Relaxed structures: MgB4

In MgB4, one Mg atom in 8 was replaced by Sc, Sr or Y. All runs used one cell of 40 atoms, in which the atoms and the lattice relaxed.

Sc substituting for Mg in MgB4 (Pnma), 1 in 8, relaxed in r2SCAN:
40
Lattice="-5.3998 4.3751 0.0042 5.3998 4.3751 -0.0042 0.0059 -4.3751 -7.5234" pbc="T T T"
B 1.996 -1.927 -7.036
B -3.404 -0.26 -7.032
B 1.994 -0.261 -7.029
B 1.994 2.448 -7.029
Mg -0.282 -1.094 -6.494
B -2.374 1.094 -6.455
Mg -0.282 3.282 -6.494
B -4.184 1.094 -6.35
B 3.017 1.094 -6.412
B 1.217 1.094 -6.348
B -1.477 1.094 -4.965
B 0.328 1.094 -4.863
B 3.903 1.094 -4.926
B 0.32 5.469 -4.853
Mg 2.419 3.248 -4.807
Mg -2.981 3.315 -4.803
B -0.709 -0.257 -4.263
B -0.709 2.445 -4.263
B 4.687 2.442 -4.26
B -0.713 4.12 -4.256
B 0.722 0.259 -3.275
B 0.722 1.929 -3.275
B 0.677 4.641 -3.256
B 0.677 6.297 -3.256
B -0.328 -1.07 -2.683
Sc -2.386 1.094 -2.7
Mg 3.003 1.094 -2.745
B -0.328 3.258 -2.683
B -3.899 3.267 -2.595
B 1.501 3.296 -2.599
B -1.209 3.261 -1.175
B 4.191 3.302 -1.179
B -3.023 3.252 -1.084
B 2.377 3.311 -1.088
Mg 0.33 1.094 -1.026
Mg 0.261 5.469 -1.014
B -2.003 4.63 -0.518
B -2.003 6.308 -0.518
B -1.962 1.93 -0.432
B 3.438 4.632 -0.436

Sc substituting for Mg in MgB4 (Pnma), 1 in 8, relaxed in PBEsol:
40
Lattice="-5.3426 4.3736 0.0038 5.3426 4.3736 -0.0038 0.0052 -4.3736 -7.5468" pbc="T T T"
B 1.974 -1.928 -7.057
B -3.369 -0.259 -7.054
B 1.973 -0.259 -7.045
B 1.973 2.446 -7.045
Mg -0.312 -1.089 -6.517
B -2.333 1.093 -6.491
Mg -0.312 3.276 -6.517
B -4.135 1.093 -6.358
B 1.207 1.093 -6.351
B 2.998 1.093 -6.444
B -1.462 1.093 -4.989
B 3.865 1.093 -4.955
B 0.337 1.093 -4.862
B 0.331 5.467 -4.858
Mg -2.982 3.298 -4.813
Mg 2.361 3.262 -4.817
B -0.703 -0.255 -4.276
B -0.703 2.442 -4.276
B 4.639 2.441 -4.277
B -0.704 4.12 -4.273
B 0.714 0.257 -3.281
B 0.714 1.93 -3.281
B 0.676 4.638 -3.267
B 0.676 6.296 -3.267
Mg 3.002 1.093 -2.761
B -0.338 -1.072 -2.705
Sc -2.332 1.093 -2.699
B -0.338 3.259 -2.705
B -3.863 3.265 -2.587
B 1.479 3.295 -2.591
B -1.201 3.257 -1.196
B 4.142 3.303 -1.2
B -3.005 3.246 -1.075
B 2.338 3.315 -1.079
Mg 0.361 1.093 -1.026
Mg 0.289 5.467 -1.013
B -1.985 4.628 -0.527
B -1.985 6.306 -0.527
B -1.941 1.93 -0.438
B 3.401 4.631 -0.442

Sr substituting for Mg in MgB4 (Pnma), 1 in 8, relaxed in r2SCAN:
40
Lattice="-5.4666 4.3949 0.0116 5.4666 4.3949 -0.0116 0.0159 -4.3949 -7.6008" pbc="T T T"
B 2.03 -1.942 -7.105
B -3.436 -0.255 -7.093
B 2.055 -0.257 -7.098
B 2.055 2.454 -7.098
Mg -0.258 -1.085 -6.566
B -2.373 1.099 -6.557
Mg -0.258 3.283 -6.566
B 3.082 1.099 -6.455
B -4.208 1.099 -6.385
B 1.285 1.099 -6.407
B -1.398 1.099 -5.135
B 3.96 1.099 -4.969
B 0.382 1.099 -4.93
Mg 2.427 3.212 -4.857
B 0.324 5.494 -4.884
Mg -3.04 3.38 -4.845
B -0.683 -0.261 -4.383
B -0.683 2.458 -4.383
B 4.748 2.457 -4.316
B -0.718 4.136 -4.305
B 0.696 0.26 -3.31
B 0.696 1.938 -3.31
B 0.647 4.64 -3.296
B 0.647 6.347 -3.296
Mg 3.011 1.099 -2.782
B -0.356 -1.072 -2.721
Sr -2.349 1.099 -2.718
B -0.356 3.27 -2.721
B -4.01 3.296 -2.593
B 1.456 3.296 -2.605
B -1.246 3.291 -1.179
B 4.22 3.302 -1.191
B -3.072 3.274 -1.069
B 2.395 3.318 -1.081
Mg 0.385 1.099 -1.025
Mg 0.251 5.494 -1.027
B -2.061 4.656 -0.536
B -2.061 6.331 -0.536
B 3.533 4.637 -0.354
B -1.933 1.956 -0.342

Sr substituting for Mg in MgB4 (Pnma), 1 in 8, relaxed in PBEsol:
40
Lattice="-5.4113 4.3931 0.0113 5.4113 4.3931 -0.0113 0.0152 -4.3931 -7.6155" pbc="T T T"
B 2.01 -1.941 -7.117
B -3.401 -0.255 -7.106
B 2.034 -0.256 -7.106
B 2.034 2.452 -7.106
Mg -0.289 -1.081 -6.584
B -2.338 1.098 -6.582
Mg -0.289 3.278 -6.584
B 3.062 1.098 -6.481
B -4.161 1.098 -6.386
B 1.274 1.098 -6.402
B -1.384 1.098 -5.148
B 3.926 1.098 -4.996
B 0.391 1.098 -4.92
Mg 2.368 3.222 -4.858
B 0.337 5.491 -4.884
Mg -3.043 3.368 -4.847
B -0.674 -0.26 -4.389
B -0.674 2.457 -4.389
B 4.702 2.454 -4.329
B -0.71 4.135 -4.318
B 0.692 0.258 -3.31
B 0.692 1.938 -3.31
B 0.643 4.639 -3.299
B 0.643 6.344 -3.299
Mg 3.021 1.098 -2.796
B -0.365 -1.074 -2.74
Sr -2.31 1.098 -2.722
B -0.365 3.27 -2.74
B -3.973 3.292 -2.582
B 1.438 3.298 -2.593
B -1.237 3.288 -1.2
B 4.174 3.302 -1.212
B -3.052 3.266 -1.063
B 2.36 3.324 -1.075
Mg 0.403 1.098 -1.023
Mg 0.281 5.491 -1.02
B -2.041 4.652 -0.544
B -2.041 6.33 -0.544
B -1.916 1.955 -0.355
B 3.495 4.634 -0.366

Y substituting for Mg in MgB4 (Pnma), 1 in 8, relaxed in r2SCAN:
40
Lattice="-5.4042 4.3875 0.0092 5.4042 4.3875 -0.0092 0.0127 -4.3875 -7.5978" pbc="T T T"
B 2.011 -1.931 -7.095
B -3.393 -0.263 -7.086
B 2.016 -0.261 -7.094
B 2.016 2.455 -7.094
Mg -0.283 -1.103 -6.564
Mg -0.283 3.296 -6.564
B -2.347 1.097 -6.544
B 3.047 1.097 -6.474
B -4.164 1.097 -6.385
B 1.25 1.097 -6.401
B -1.418 1.097 -5.086
B 3.914 1.097 -4.98
B 0.368 1.097 -4.914
Mg 2.394 3.19 -4.86
Mg -3.01 3.391 -4.851
B 0.334 5.484 -4.882
B -0.69 -0.263 -4.349
B -0.69 2.457 -4.349
B 4.694 2.45 -4.317
B -0.71 4.131 -4.308
B 0.704 0.264 -3.298
B 0.704 1.93 -3.298
B 0.634 4.651 -3.272
B 0.634 6.317 -3.272
Mg 3.027 1.097 -2.781
B -0.355 -1.065 -2.725
Y -2.344 1.097 -2.73
B -0.355 3.259 -2.725
B -3.928 3.278 -2.606
B 1.476 3.303 -2.615
B -1.225 3.271 -1.192
B 4.18 3.31 -1.201
B -3.045 3.259 -1.074
B 2.36 3.322 -1.083
Mg 0.403 1.097 -1.022
Mg 0.249 5.484 -1.006
B -2.024 4.645 -0.537
B -2.024 6.323 -0.537
B -1.936 1.941 -0.393
B 3.468 4.64 -0.402

Y substituting for Mg in MgB4 (Pnma), 1 in 8, relaxed in PBEsol:
40
Lattice="-5.3462 4.3845 0.0081 5.3462 4.3845 -0.0081 0.0109 -4.3845 -7.6182" pbc="T T T"
B 1.99 -1.93 -7.112
B -3.356 -0.262 -7.104
B 1.995 -0.26 -7.105
B 1.995 2.452 -7.105
Mg -0.315 -1.093 -6.588
B -2.307 1.096 -6.577
Mg -0.315 3.285 -6.588
B 3.027 1.096 -6.503
B -4.115 1.096 -6.391
B 1.24 1.096 -6.4
B -1.404 1.096 -5.106
B 3.877 1.096 -5.01
B 0.379 1.096 -4.908
Mg 2.337 3.213 -4.864
Mg -3.009 3.364 -4.856
B 0.347 5.481 -4.886
B -0.681 -0.261 -4.359
B -0.681 2.453 -4.359
B 4.645 2.448 -4.334
B -0.701 4.129 -4.326
B 0.697 0.261 -3.301
B 0.697 1.931 -3.301
B 0.63 4.647 -3.281
B 0.63 6.314 -3.281
Mg 3.026 1.096 -2.8
B -0.365 -1.067 -2.747
Y -2.301 1.096 -2.729
B -0.365 3.259 -2.747
B -3.893 3.273 -2.596
B 1.453 3.303 -2.604
B -1.217 3.267 -1.215
B 4.129 3.31 -1.223
B -3.026 3.249 -1.067
B 2.32 3.327 -1.075
Mg 0.422 1.096 -1.019
Mg 0.273 5.481 -1.005
B -2.006 4.641 -0.548
B -2.006 6.32 -0.548
B -1.915 1.94 -0.4
B 3.431 4.637 -0.408
